Relaxed structures: NaLiTaNbO6

In NaLiTaNbO6, every O atom was replaced by S or Se. Each began in the structure of NaLiTaNbO6, and the atoms and the lattice relaxed within its symmetry.

NaLiTaNbS6 (R3), unstable to distortion according to a learned potential, relaxed in PBE (Quantum ESPRESSO):
{"group": "R3", "cell": {"a": 6.52, "c": 16.946}, "sites": [["Li", "3a", 0, 0, 0.2161], ["Na", "3a", 0, 0, 0.7252], ["Nb", "3a", 0, 0, 0.5019], ["S", "9b", 0.0075, 0.6005, 0.7694], ["S", "9b", 0.0389, 0.3343, 0.6018], ["Ta", "3a", 0, 0, 0.9996]]}
